Relaxed structures: In3As2Sb

Films of In3As2Sb with (110) faces were cut to different thicknesses. Each has the bulk's composition, and bare surfaces. Indices refer to the conventional cell of the ordered crystal (Cmc21). On the hexagonal axes of the simpler crystal in which As and Sb aren't told apart, (110) is of the type {21-30}. The in-plane lattice was held at the bulk's, and all atoms relaxed.

In3As2Sb (Cmc21), relaxed in r2SCAN:
{"group": "Cmc2_1", "cell": {"a": 4.418, "b": 22.918, "c": 7.263}, "sites": [["As", "4a", 0, 0.2222, 0.378], ["As", "4a", 0, 0.4433, 0.8732], ["In", "4a", 0, 0.1115, 0.4832], ["In", "4a", 0, 0.2269, 0.0103], ["In", "4a", 0, 0.4497, 0.509], ["Sb", "4a", 0, 0.1114, 0.8729]]}

In3As2Sb (Cmc21), relaxed in PBEsol:
{"group": "Cmc2_1", "cell": {"a": 4.4, "b": 22.805, "c": 7.226}, "sites": [["As", "4a", 0, 0.2224, 0.1218], ["As", "4a", 0, 0.4432, 0.6268], ["In", "4a", 0, 0.1115, 0.017], ["In", "4a", 0, 0.2269, 0.4896], ["In", "4a", 0, 0.4497, 0.9912], ["Sb", "4a", 0, 0.1114, 0.6271]]}

In3As2Sb (Cmc21), relaxed in r2SCAN+D3(BJ):
{"group": "Cmc2_1", "cell": {"a": 4.394, "b": 22.8, "c": 7.227}, "sites": [["As", "4a", 0, 0.2223, 0.122], ["As", "4a", 0, 0.4432, 0.6269], ["In", "4a", 0, 0.1115, 0.0169], ["In", "4a", 0, 0.2269, 0.4895], ["In", "4a", 0, 0.4498, 0.991], ["Sb", "4a", 0, 0.1115, 0.6272]]}

The (110) surface of In3As2Sb (Cmc21), 4.3 Å film, relaxed in r2SCAN:
12
Lattice="7.2626 0 0 0 11.6701 0 0 0 16.3577" pbc="T T F"
Sb 1.018 9.127 6.247
As 4.666 6.773 6.784
In 3.563 9.058 7.402
As 1.118 1.703 7.459
In 7.079 7.075 7.726
In 7.056 11.151 7.728
In 3.425 1.357 8.629
In 3.448 5.433 8.631
As 4.749 10.805 8.899
In 7.194 3.45 8.956
As 1.035 5.735 9.573
Sb 4.649 3.381 10.11

The (110) surface of In3As2Sb (Cmc21), 4.3 Å film, relaxed in PBEsol:
12
Lattice="7.2258 0 0 0 11.6128 0 0 0 16.3577" pbc="T T F"
Sb 1.019 9.072 6.287
As 4.648 6.757 6.76
As 1.109 1.684 7.397
In 3.553 9.021 7.451
In 7.039 7.031 7.758
In 7.008 11.09 7.751
In 3.395 1.357 8.607
In 3.426 5.416 8.599
In 7.165 3.426 8.906
As 4.722 10.762 8.961
As 1.035 5.69 9.597
Sb 4.632 3.375 10.07

The (110) surface of In3As2Sb (Cmc21), 8.6 Å film, relaxed in r2SCAN:
24
Lattice="7.2626 0 0 0 11.6701 0 0 0 20.6783" pbc="T T F"
Sb 0.902 9.293 6.105
As 4.555 6.596 6.867
In 3.461 8.932 7.155
In 7.018 7.165 7.499
As 0.901 1.763 7.606
In 0.125 10.986 8.263
In 3.305 1.39 8.43
As 4.675 10.831 8.521
In 3.672 5.989 9.281
As 0.985 5.825 9.399
In 0.237 3.256 9.674
Sb 4.64 3.368 9.87
Sb 1.009 9.977 10.808
In 3.868 10.09 11.004
As 4.617 7.521 11.279
In 0.04 7.356 11.398
In 6.936 0.285 12.248
As 1.044 2.515 12.157
In 3.756 2.36 12.416
As 4.532 11.583 13.072
In 3.387 6.181 13.179
In 7.092 4.414 13.524
As 0.923 6.75 13.811
Sb 4.533 4.052 14.573

The (110) surface of In3As2Sb (Cmc21), 8.6 Å film, relaxed in PBEsol:
24
Lattice="7.2258 0 0 0 11.6128 0 0 0 20.6783" pbc="T T F"
Sb 0.895 9.263 6.134
As 4.528 6.562 6.869
In 3.436 8.887 7.201
In 6.974 7.152 7.531
As 0.888 1.746 7.594
In 0.139 10.928 8.303
In 3.278 1.379 8.453
As 4.663 10.779 8.548
In 3.653 5.98 9.285
As 0.982 5.791 9.401
In 0.244 3.229 9.667
Sb 4.623 3.367 9.856
Sb 1.01 9.914 10.823
In 3.857 10.052 11.011
As 4.595 7.49 11.278
In 0.04 7.301 11.393
As 1.05 2.501 12.131
In 6.891 0.289 12.225
In 3.752 2.352 12.375
In 3.361 6.129 13.147
As 4.501 11.534 13.085
In 7.049 4.393 13.477
As 0.915 6.718 13.809
Sb 4.508 4.017 14.544

The (110) surface of In3As2Sb (Cmc21), 13.0 Å film, relaxed in r2SCAN:
36
Lattice="7.2626 0 0 0 11.6701 0 0 0 24.999" pbc="T T F"
Sb 0.864 9.264 6.077
As 4.523 6.585 6.908
In 3.423 8.92 7.127
In 6.991 7.157 7.517
As 0.857 1.787 7.62
In 0.09 10.993 8.21
In 3.268 1.383 8.39
As 4.646 10.833 8.475
In 3.62 5.979 9.319
As 0.948 5.801 9.426
In 0.208 3.228 9.738
Sb 4.623 3.361 9.805
Sb 0.966 10.002 10.74
In 3.81 10.005 10.908
As 4.598 7.503 11.292
In 0.011 7.399 11.352
As 0.989 2.513 12.195
In 3.647 2.414 12.294
In 0.015 0.1 12.705
As 4.62 0 12.804
In 3.643 6.785 13.647
As 0.967 6.681 13.707
In 0.179 4.179 14.091
Sb 4.597 4.181 14.259
Sb 0.992 10.822 15.194
In 3.84 10.956 15.261
As 4.579 8.383 15.573
In 7.252 8.205 15.68
As 1.014 3.351 16.524
In 6.899 1.13 16.609
In 3.722 3.191 16.789
As 4.489 0.726 17.379
In 3.359 7.027 17.482
In 7.054 5.264 17.872
As 0.892 7.599 18.091
Sb 4.495 4.92 18.922

The (110) surface of In3As2Sb (Cmc21), 13.0 Å film, relaxed in PBEsol:
36
Lattice="7.2258 0 0 0 11.6128 0 0 0 24.999" pbc="T T F"
Sb 0.859 9.222 6.112
As 4.498 6.547 6.919
In 3.4 8.874 7.183
As 0.845 1.778 7.62
In 6.948 7.137 7.562
In 0.101 10.937 8.241
In 3.241 1.371 8.426
As 4.633 10.78 8.511
In 3.599 5.96 9.328
As 0.942 5.763 9.442
In 0.209 3.198 9.745
Sb 4.601 3.355 9.812
Sb 0.963 9.951 10.752
In 3.793 9.955 10.923
As 4.576 7.461 11.296
In 0.012 7.359 11.354
As 0.986 2.497 12.19
In 3.632 2.404 12.287
In 0.019 0.097 12.712
As 4.598 0.004 12.809
In 3.625 6.755 13.645
As 0.963 6.652 13.703
In 0.18 4.159 14.076
Sb 4.576 4.163 14.247
Sb 0.988 10.759 15.187
In 3.822 10.916 15.254
As 4.555 8.351 15.557
In 7.212 8.154 15.671
As 1.02 3.334 16.488
In 6.854 1.13 16.573
In 3.714 3.177 16.758
As 4.458 0.723 17.379
In 3.336 6.977 17.437
In 7.013 5.24 17.816
As 0.885 7.567 18.08
Sb 4.472 4.892 18.887

The (110) surface of In3As2Sb (Cmc21), 13.0 Å film, relaxed in r2SCAN+D3(BJ):
36
Lattice="7.2272 0 0 0 11.6096 0 0 0 24.999" pbc="T T F"
Sb 0.856 9.216 6.086
As 4.497 6.531 6.918
In 3.406 8.866 7.143
In 6.957 7.114 7.531
As 0.848 1.788 7.617
In 0.091 10.939 8.219
In 3.25 1.379 8.399
As 4.624 10.773 8.493
In 3.605 5.946 9.332
As 0.944 5.772 9.441
In 0.211 3.21 9.743
Sb 4.603 3.342 9.822
Sb 0.962 9.953 10.741
In 3.792 9.953 10.918
As 4.577 7.462 11.296
In 0.012 7.363 11.358
As 0.985 2.502 12.19
In 3.629 2.399 12.3
In 0.016 0.101 12.7
As 4.598 11.608 12.809
In 3.625 6.747 13.641
As 0.964 6.648 13.703
In 0.178 4.157 14.081
Sb 4.575 4.157 14.258
Sb 0.99 10.768 15.177
In 3.824 10.9 15.257
As 4.558 8.338 15.558
In 7.218 8.164 15.667
As 1.01 3.337 16.506
In 6.863 1.122 16.6
In 3.704 3.171 16.78
As 4.462 0.712 17.382
In 3.343 6.996 17.468
In 7.02 5.244 17.856
As 0.884 7.579 18.081
Sb 4.469 4.894 18.913
